Relaxed structures: CrMnB8

Biaxial strain was applied to CrMnB8 in the (001) plane. Positive strain is tensile. Indices refer to the conventional cell of the ordered crystal (C2/m). The atoms and the rest of the lattice relaxed, so that the only stress is the imposed one.

CrMnB8 (C2/m), spin-polarized, unstable to distortion according to a learned potential, relaxed in PBEsol (GPAW):
{"group": "C2/m", "cell": {"a": 7.146, "b": 2.878, "c": 7.136, "beta": 98.53}, "sites": [["B", "4i", 0.071, 0.5, 0.2285], ["B", "4i", 0.0715, 0, 0.7309], ["B", "4i", 0.2292, 0.5, 0.0703], ["B", "4i", 0.2303, 0, 0.5718], ["Cr", "2d", 0, 0.5, 0.5], ["Mn", "2a", 0, 0, 0]]}

CrMnB8 (C2/m), +0.5% biaxial strain in the (001) plane, spin-polarized, relaxed in PBEsol (GPAW):
{"group": "C2/m", "cell": {"a": 7.181, "b": 2.893, "c": 7.118, "beta": 98.55}, "sites": [["B", "4i", 0.0705, 0.5, 0.2282], ["B", "4i", 0.0709, 0, 0.7307], ["B", "4i", 0.2293, 0.5, 0.0704], ["B", "4i", 0.2304, 0, 0.572], ["Cr", "2d", 0, 0.5, 0.5], ["Mn", "2a", 0, 0, 0]]}

CrMnB8 (C2/m), +1% biaxial strain in the (001) plane, spin-polarized, relaxed in PBEsol (GPAW):
{"group": "C2/m", "cell": {"a": 7.217, "b": 2.907, "c": 7.1, "beta": 98.56}, "sites": [["B", "4i", 0.07, 0.5, 0.2279], ["B", "4i", 0.0704, 0, 0.7305], ["B", "4i", 0.2294, 0.5, 0.0705], ["B", "4i", 0.2305, 0, 0.5723], ["Cr", "2d", 0, 0.5, 0.5], ["Mn", "2a", 0, 0, 0]]}

CrMnB8 (C2/m), +1.5% biaxial strain in the (001) plane, spin-polarized, relaxed in PBEsol (GPAW):
{"group": "C2/m", "cell": {"a": 7.253, "b": 2.922, "c": 7.083, "beta": 98.58}, "sites": [["B", "4i", 0.0695, 0.5, 0.2277], ["B", "4i", 0.0699, 0, 0.7303], ["B", "4i", 0.2295, 0.5, 0.0707], ["B", "4i", 0.2306, 0, 0.5726], ["Cr", "2d", 0, 0.5, 0.5], ["Mn", "2a", 0, 0, 0]]}

CrMnB8 (C2/m), +1.5% biaxial strain in the (001) plane, other dimensions held, spin-polarized, relaxed in PBEsol (GPAW):
{"group": "C2/m", "cell": {"a": 7.253, "b": 2.922, "c": 7.138, "beta": 98.65}, "sites": [["B", "4i", 0.0699, 0.5, 0.2279], ["B", "4i", 0.0704, 0, 0.7305], ["B", "4i", 0.2293, 0.5, 0.0704], ["B", "4i", 0.2305, 0, 0.5722], ["Cr", "2d", 0, 0.5, 0.5], ["Mn", "2a", 0, 0, 0]]}
